Relaxed structures: Pt8Ge3Si5

In Pt8Ge3Si5, one Ge atom in 6 (next to 2 Ge and 6 Pt) was replaced by Ga, Sb or Bi. All runs used one cell of 32 atoms, in which the atoms and the lattice relaxed.

Pt8Ge3Si5 (Pm), relaxed in r2SCAN:
{"group": "Pm", "cell": {"a": 5.695, "b": 7.251, "c": 6.05, "beta": 90.27}, "sites": [["Ge", "1a", 0.1826, 0, 0.5854], ["Ge", "2c", 0.8168, 0.2496, 0.4144], ["Pt", "1a", 0.4909, 0, 0.2928], ["Pt", "1a", 0.9974, 0, 0.1765], ["Pt", "1b", 0.0022, 0.5, 0.1885], ["Pt", "1b", 0.488, 0.5, 0.3033], ["Pt", "2c", 0.0065, 0.2587, 0.8111], ["Pt", "2c", 0.506, 0.2546, 0.7075], ["Si", "1a", 0.6803, 0, 0.9169], ["Si", "1b", 0.1822, 0.5, 0.5832], ["Si", "1b", 0.6843, 0.5, 0.9235], ["Si", "2c", 0.3169, 0.2504, 0.082]]}

Pt8Ge3Si5 (Pm), relaxed in PBE:
{"group": "Pm", "cell": {"a": 5.742, "b": 7.304, "c": 6.096, "beta": 90.31}, "sites": [["Ge", "1a", 0.1827, 0, 0.5865], ["Ge", "2c", 0.8163, 0.2493, 0.4137], ["Pt", "1a", 0.4912, 0, 0.292], ["Pt", "1a", 0.9985, 0, 0.1746], ["Pt", "1b", 0.0042, 0.5, 0.1888], ["Pt", "1b", 0.4889, 0.5, 0.303], ["Pt", "2c", 0.0052, 0.2598, 0.8115], ["Pt", "2c", 0.5049, 0.2552, 0.7082], ["Si", "1a", 0.6808, 0, 0.9155], ["Si", "1b", 0.1832, 0.5, 0.5837], ["Si", "1b", 0.6851, 0.5, 0.9239], ["Si", "2c", 0.3162, 0.2504, 0.0825]]}

Ga substituting for Ge (next to 2 Ge and 6 Pt) in Pt8Ge3Si5 (Pm), 1 in 6, relaxed in r2SCAN:
32
Lattice="-5.6534 0 6.0421 5.6853 0 6.0729 -5.6693 7.2469 -0.0154" pbc="T T T"
Si -1.791 1.815 0.481
Pt 0.012 0 1.068
Pt -2.767 3.619 1.829
Ge -4.619 5.438 2.499
Ge -1.028 0 3.546
Si -1.025 3.636 3.529
Pt -2.847 1.847 4.271
Pt -2.849 5.405 4.273
Pt -5.676 1.885 4.904
Pt -0.018 1.883 4.911
Pt -5.687 5.363 4.895
Pt -0.007 5.362 4.92
Si -3.854 0 5.527
Si 1.833 0 5.553
Si -3.856 3.626 5.588
Si 1.813 3.621 5.603
Si -7.445 5.439 6.541
Si -1.775 5.432 6.538
Si -1.776 1.808 6.557
Pt 0.024 0 7.11
Pt -5.661 3.625 7.193
Pt 0.008 3.621 7.209
Pt -2.787 0 7.815
Pt 2.907 0 7.835
Pt -2.751 3.628 7.887
Ge -4.603 1.809 8.557
Ge 1.035 1.786 8.588
Ge -4.634 5.461 8.572
Ga -1.023 0 9.611
Si -1.009 3.611 9.586
Pt -2.833 1.842 10.331
Pt -2.831 5.4 10.328

Ga substituting for Ge (next to 2 Ge and 6 Pt) in Pt8Ge3Si5 (Pm), 1 in 6, relaxed in PBE:
32
Lattice="-5.6907 0 6.0851 5.7248 0 6.1179 -5.7078 7.312 -0.0164" pbc="T T T"
Si -1.8 1.832 0.491
Pt 0.008 0 1.066
Pt -2.79 3.652 1.842
Ge -4.649 5.489 2.511
Ge -1.034 0 3.58
Si -1.036 3.669 3.56
Pt -2.86 1.867 4.303
Pt -2.863 5.447 4.308
Pt -5.708 1.907 4.942
Pt -0.012 1.907 4.95
Pt -5.72 5.405 4.933
Pt 0 5.405 4.959
Si -3.881 0 5.556
Si 1.844 0 5.583
Si -3.885 3.657 5.627
Si 1.823 3.655 5.643
Si -1.785 1.825 6.609
Si -7.493 5.487 6.593
Si -1.783 5.48 6.592
Pt 0.02 0 7.152
Pt -5.706 3.658 7.244
Pt 0.001 3.654 7.261
Pt -2.806 0 7.867
Pt 2.926 0 7.888
Pt -2.773 3.66 7.944
Ge -4.632 1.823 8.612
Ge 1.045 1.8 8.643
Ge -4.663 5.512 8.627
Ga -1.03 0 9.688
Si -1.019 3.643 9.661
Pt -2.845 1.865 10.41
Pt -2.843 5.445 10.405

Sb substituting for Ge (next to 2 Ge and 6 Pt) in Pt8Ge3Si5 (Pm), 1 in 6, relaxed in r2SCAN:
32
Lattice="-5.688 0 6.0519 5.7269 0 6.0891 -5.7074 7.3393 -0.0186" pbc="T T T"
Si -1.793 1.862 0.513
Pt 0.018 0 1.074
Pt -2.772 3.688 1.843
Ge -4.663 5.496 2.496
Ge -1.033 0 3.546
Si -1.028 3.652 3.555
Pt -2.866 1.863 4.266
Pt -2.912 5.414 4.331
Pt -0.039 1.874 4.924
Pt -5.692 1.973 4.947
Pt -5.747 5.465 4.905
Pt 0.015 5.366 4.966
Si -3.891 0 5.499
Si 1.847 0 5.559
Si -3.888 3.637 5.618
Si 1.82 3.702 5.636
Si -1.796 1.846 6.546
Si -7.504 5.494 6.528
Si -1.774 5.478 6.583
Pt 0.065 0 7.128
Pt 0.011 3.647 7.234
Pt -5.696 3.692 7.215
Pt -2.845 0 7.711
Pt 2.949 0 7.834
Pt -2.752 3.652 7.914
Ge -4.582 5.49 8.539
Ge -4.644 1.843 8.567
Ge 1.125 1.85 8.558
Sb -1.052 0 9.635
Si -1.009 3.687 9.625
Pt -2.846 5.476 10.337
Pt -2.893 1.926 10.401

Sb substituting for Ge (next to 2 Ge and 6 Pt) in Pt8Ge3Si5 (Pm), 1 in 6, relaxed in PBE:
32
Lattice="-5.7437 0 6.105 5.7844 0 6.1438 -5.7641 7.3749 -0.0194" pbc="T T T"
Si -1.804 1.871 0.518
Pt 0.013 0 1.07
Pt -2.804 3.709 1.856
Ge -4.704 5.526 2.516
Ge -1.043 0 3.582
Si -1.044 3.672 3.586
Pt -2.888 1.881 4.309
Pt -2.939 5.43 4.382
Pt -5.796 5.48 4.95
Pt -0.032 1.895 4.969
Pt -5.74 1.992 4.99
Pt 0.024 5.383 5.01
Si -3.936 0 5.535
Si 1.866 0 5.605
Si -3.933 3.653 5.678
Si 1.831 3.722 5.697
Si -1.807 1.855 6.603
Si -7.571 5.52 6.584
Si -1.783 5.504 6.643
Pt 0.061 0 7.181
Pt -5.768 3.709 7.282
Pt -0.004 3.666 7.301
Pt -2.872 0 7.763
Pt 2.982 0 7.898
Pt -2.784 3.666 7.98
Ge -4.684 1.849 8.641
Ge 1.139 1.856 8.633
Ge -4.625 5.519 8.613
Sb -1.068 0 9.722
Si -1.023 3.703 9.71
Pt -2.868 5.494 10.434
Pt -2.918 1.945 10.506

Bi substituting for Ge (next to 2 Ge and 6 Pt) in Pt8Ge3Si5 (Pm), 1 in 6, relaxed in r2SCAN:
32
Lattice="-5.7101 0 6.1186 5.7362 0 6.1442 -5.7232 7.325 -0.0128" pbc="T T T"
Si -1.783 1.872 0.516
Pt 0.009 0 1.09
Pt -2.786 3.693 1.868
Ge -4.659 5.488 2.536
Ge -1.045 0 3.577
Si -1.036 3.66 3.593
Pt -2.871 1.872 4.303
Pt -2.959 5.329 4.441
Pt -5.785 5.446 4.944
Pt -0.062 1.879 4.957
Pt -5.679 2.004 5.032
Pt 0.044 5.321 5.045
Si -3.957 0 5.498
Si 1.869 0 5.597
Si -3.912 3.597 5.733
Si 1.811 3.728 5.745
Si -1.792 1.847 6.597
Si -7.515 5.478 6.584
Si -1.77 5.453 6.648
Pt 0.105 0 7.16
Pt -0.011 3.633 7.332
Pt -5.735 3.692 7.319
Pt -2.888 0 7.648
Pt 2.974 0 7.893
Pt -2.773 3.632 7.999
Ge 1.134 1.837 8.644
Ge -4.589 5.488 8.631
Ge -4.646 1.837 8.668
Bi -1.126 0 9.722
Si -1.023 3.665 9.724
Pt -2.858 5.453 10.434
Pt -2.946 1.996 10.572

Bi substituting for Ge (next to 2 Ge and 6 Pt) in Pt8Ge3Si5 (Pm), 1 in 6, relaxed in PBE:
32
Lattice="-5.7533 0 6.1705 5.7775 0 6.1942 -5.7654 7.3771 -0.0119" pbc="T T T"
Si -1.791 1.886 0.528
Pt 0.005 0 1.084
Pt -2.814 3.724 1.884
Ge -4.689 5.533 2.559
Ge -1.053 0 3.617
Si -1.048 3.689 3.625
Pt -2.887 1.895 4.341
Pt -2.974 5.355 4.49
Pt -0.052 1.905 5.003
Pt -5.818 5.472 4.991
Pt -5.717 2.021 5.077
Pt 0.048 5.356 5.089
Si -3.996 0 5.524
Si 1.885 0 5.637
Si -3.948 3.619 5.79
Si 1.818 3.758 5.802
Si -7.566 5.514 6.64
Si -1.801 1.863 6.652
Si -1.779 5.491 6.711
Pt 0.096 0 7.205
Pt -5.792 3.714 7.384
Pt -0.026 3.663 7.396
Pt -2.914 0 7.69
Pt 2.996 0 7.956
Pt -2.802 3.653 8.066
Ge -4.677 1.844 8.741
Ge 1.139 1.846 8.712
Ge -4.627 5.531 8.7
Bi -1.142 0 9.798
Si -1.036 3.688 9.807
Pt -2.875 5.482 10.524
Pt -2.962 2.022 10.672
